Tetragonal HfRh2Co from first principles

HfRh2Co was derived from TiRh2Ni (P4/mmm) by replacing Ti by Hf, then replacing Ni by Co.

How was it computed?
The geometry is from r2SCAN (our DFT code, 500 eV cutoff) under symmetry constraints. Single-point runs followed with PBEsol+SOC (VASP). Values from the hybrid HSE06 (our DFT code) and PBEsol (our DFT code) follow a separate relaxation.

Computing times, on virtual CPUs of a shared Intel Xeon server
Method | k-points | One run
r2SCAN (our DFT code) | 9×9×9 | 1.7 min on 1 CPU
PBEsol (our DFT code) | 9×9×9 | 55 s on 1 CPU
PBEsol+SOC (VASP) | 9×9×9 | not given
SCAN (VASP) | 9×9×9 | not given
TASK (VASP) | 9×9×9 | not given
HSE06 (our DFT code) | 7×7×7 | 64 s on 4 CPUs
HSE12 (our DFT code) | 7×7×7 | 62 s on 4 CPUs
One run is the wall time to compute the 4-atom cell from scratch, at fixed geometry with those k-points, plus any analysis of its bands, orbitals and charges, which differs between methods.

r2SCAN tends to overstate a metal's moments. HSE06 tends to make a metal's bands too wide and its moments too large, so a GGA is often nearer to measurement. The density of states is a broadened average over interpolated bands, and can be 20% or more from the value at the Fermi level itself. The spins were started parallel, and another order may lie lower.

What does the calculation predict?
Property | r2SCAN | HSE06 | PBEsol | PBEsol+SOC
Formation energy (eV/atom) | −0.628 | −0.864 | −0.549 | n/a
Spin moment per atom (μB) | 0.60 | 0.66 | 0.13 | 0.49
Volume per atom (Å³) | 14.71 | 14.81 | 14.00 | n/a
Bulk modulus (GPa) | n/a | 201 | 227 | n/a
Density of states at E_F (states/eV per atom) | 0.52 | 0.39 | 1.15 | 1.33
Shear modulus (GPa) | n/a | n/a | 113 | n/a
Debye temperature from elasticity (K) | n/a | n/a | 403 | n/a
Highest phonon at Γ (cm⁻¹) | 221 | 227 | 227 | n/a

It has no band gap in r2SCAN, and the states at the Fermi level are mainly Rh d and Co d. It has none in HSE06 or HSE12 either. The machine-learned potential MACE-MPA-0 disagrees on the shear modulus, giving 81 GPa. RPA@PBEsol in the program VASP has no result, as its orbitals don't keep the cell's spin state.

What is known of its stability?
At 0 K, r2SCAN finds no imaginary vibration at the zone centre.

Where are the atoms?
The crystal is tetragonal (P4/mmm). Its primitive cell in POSCAR format:
HfRh2Co
1.0
4.024 0 0
0 4.024 0
0 0 3.6326
Hf Co Rh
1 1 2
Direct
0 0 0
0.5 0.5 0
0 0.5 0.5
0.5 0 0.5